Relaxed structures: SiGe3

In SiGe3, one Ge atom in 36 (site 3 of 9) was replaced by As, Sb or Bi. All runs used one cell of 48 atoms, in which the atoms and the lattice relaxed.

As substituting for Ge (site 3 of 9) in SiGe3 (P3m1), 1 in 36, relaxed in PBEsol:
{"group": "P3m1", "cell": {"a": 7.917, "c": 19.51}, "sites": [["As", "1a", 0, 0, 0.6892], ["Ge", "1a", 0, 0, 0.0231], ["Ge", "1a", 0, 0, 0.3501], ["Ge", "1a", 0, 0, 0.4768], ["Ge", "1a", 0, 0, 0.8179], ["Ge", "1b", "1/3", "2/3", 0.1861], ["Ge", "1b", "1/3", "2/3", 0.5188], ["Ge", "1b", "1/3", "2/3", 0.6449], ["Ge", "1b", "1/3", "2/3", 0.9804], ["Ge", "3d", 0.0003, 0.5001, 0.4765], ["Ge", "3d", 0.0003, 0.5001, 0.3499], ["Ge", "3d", 0.0011, 0.5006, 0.8165], ["Ge", "3d", 0.0036, 0.5018, 0.6906], ["Ge", "3d", 0.3328, 0.1664, 0.9793], ["Ge", "3d", 0.3333, 0.1666, 0.1865], ["Ge", "3d", 0.3337, 0.1668, 0.5193], ["Ge", "3d", 0.3419, 0.171, 0.6455], ["Ge", "3d", 0.5003, 0.0006, 0.023], ["Si", "1a", 0, 0, 0.1464], ["Si", "1b", "1/3", "2/3", 0.3101], ["Si", "1b", "1/3", "2/3", 0.8571], ["Si", "3d", 0.3334, 0.1667, 0.3103], ["Si", "3d", 0.3348, 0.1674, 0.8558], ["Si", "3d", 0.5002, 0.0003, 0.1463]]}

Sb substituting for Ge (site 3 of 9) in SiGe3 (P3m1), 1 in 36, relaxed in PBEsol:
{"group": "P3m1", "cell": {"a": 7.948, "c": 19.569}, "sites": [["Ge", "1a", 0, 0, 0.0225], ["Ge", "1a", 0, 0, 0.3503], ["Ge", "1a", 0, 0, 0.477], ["Ge", "1a", 0, 0, 0.8255], ["Ge", "1b", "1/3", "2/3", 0.1863], ["Ge", "1b", "1/3", "2/3", 0.518], ["Ge", "1b", "1/3", "2/3", 0.6445], ["Ge", "1b", "1/3", "2/3", 0.9807], ["Ge", "3d", 0.0002, 0.5001, 0.3487], ["Ge", "3d", 0.0009, 0.5005, 0.8172], ["Ge", "3d", 0.0012, 0.5006, 0.4747], ["Ge", "3d", 0.004, 0.502, 0.6909], ["Ge", "3d", 0.3326, 0.1663, 0.1866], ["Ge", "3d", 0.3349, 0.1675, 0.9808], ["Ge", "3d", 0.3361, 0.168, 0.5169], ["Ge", "3d", 0.3557, 0.1779, 0.6426], ["Ge", "3d", 0.5, 0.0001, 0.0239], ["Sb", "1a", 0, 0, 0.6898], ["Si", "1a", 0, 0, 0.146], ["Si", "1b", "1/3", "2/3", 0.3097], ["Si", "1b", "1/3", "2/3", 0.8574], ["Si", "3d", 0.3325, 0.1663, 0.3102], ["Si", "3d", 0.3382, 0.1691, 0.8578], ["Si", "3d", 0.5002, 0.0004, 0.147]]}

Bi substituting for Ge (site 3 of 9) in SiGe3 (P3m1), 1 in 36, relaxed in PBEsol:
{"group": "P3m1", "cell": {"a": 7.959, "c": 19.595}, "sites": [["Bi", "1a", 0, 0, 0.6907], ["Ge", "1a", 0, 0, 0.0224], ["Ge", "1a", 0, 0, 0.3504], ["Ge", "1a", 0, 0, 0.4773], ["Ge", "1a", 0, 0, 0.8296], ["Ge", "1b", "1/3", "2/3", 0.1862], ["Ge", "1b", "1/3", "2/3", 0.5177], ["Ge", "1b", "1/3", "2/3", 0.6442], ["Ge", "1b", "1/3", "2/3", 0.9809], ["Ge", "3d", 0.0004, 0.5002, 0.0244], ["Ge", "3d", 0.0004, 0.5002, 0.3482], ["Ge", "3d", 0.0007, 0.5003, 0.8171], ["Ge", "3d", 0.0016, 0.5008, 0.4741], ["Ge", "3d", 0.0035, 0.5017, 0.6906], ["Ge", "3d", 0.3322, 0.1661, 0.1866], ["Ge", "3d", 0.3359, 0.1679, 0.9815], ["Ge", "3d", 0.3371, 0.1686, 0.5161], ["Ge", "3d", 0.3622, 0.1811, 0.6413], ["Si", "1a", 0, 0, 0.1458], ["Si", "1b", "1/3", "2/3", 0.3093], ["Si", "1b", "1/3", "2/3", 0.8574], ["Si", "3d", 0.3323, 0.1662, 0.3101], ["Si", "3d", 0.3393, 0.1697, 0.8587], ["Si", "3d", 0.5001, 0.0003, 0.1473]]}
